Computed properties of Na2Hg2TeSe (C2/m)

This crystal was derived from NaHgSe (C2/m) by replacing 50% of the Se by Te in an ordered pattern.

How was it computed?
We optimised the atoms and lattice with plane-wave r2SCAN in our DFT code, keeping the symmetry. We then ran the hybrid HSE06 (VASP) on the result. For comparison we relaxed it with PBEsol (our DFT code).

Computing times, on virtual CPUs of a shared AMD EPYC server
Method | k-points | One run
r2SCAN (our DFT code) | 5×4×5 | 98 s on 2 CPUs
PBEsol (our DFT code) | 5×4×5 | 2 min on 1 CPU
LMBJ (VASP) | 5×4×5 | not given
r2SCAN+rVV10 (our DFT code) | 5×4×5 | 45 s on 2 CPUs
HSE06 (VASP) | 3×2×3 | not given
DD-PBE0 (our DFT code) | 3×2×3 | 73 s on 2 CPUs
One run is the wall time to compute the 12-atom cell from scratch, at fixed geometry with those k-points, plus any analysis of its bands, orbitals and charges, which differs between methods. One run of DD-PBE0 (our DFT code) leaves out the run for its permittivity.

Spin-orbit coupling is left out of the properties listed below, though the crystal holds Hg and Te.

Where are the atoms?
The crystal is monoclinic, C2/m (No. 12), with a = 18.828 Å, b = 5.555 Å, c = 7.707 Å, β = 112.3°. Its sites are Na 4i (0.3114, 0, 0.024), 4i (0.1765, 0, 0.396); Te 4i (0.3533, 0, 0.468); Se 4i (0.1498, 0, 0.003); Hg 4i (0.5473, 0, 0.175), 4i (0.0529, 0, 0.670).

What does the calculation predict?
Property | r2SCAN | HSE06 | PBEsol
Band gap (eV) | 1.33 | 1.70 | 0.87
Formation energy (eV/atom) | −0.642 | n/a | −0.495
Volume per atom (Å³) | 31.09 | n/a | 29.35
Bulk modulus (GPa) | n/a | n/a | 13
Harmonic-mean electron mass (m_e) | 0.318 | n/a | 0.292
Harmonic-mean hole mass (m_e) | 0.46 | n/a | 0.37

In r2SCAN the gap is indirect; the valence edge is mainly Te p and Se p. Local-orbital optB88-vdW in the program CP2K has no result, as its relaxation didn't settle in 14 steps. The machine-learned potential PET-OMAD-S+D3(BJ) has no result, as it relaxes the crystal to another structure.

What is known of its stability?
At 0 K, r2SCAN finds a vibration that is very soft or unstable. Its r2SCAN energy of mixing from NaHgSe and NaHgTe in the C2/m structure is +5 meV/atom.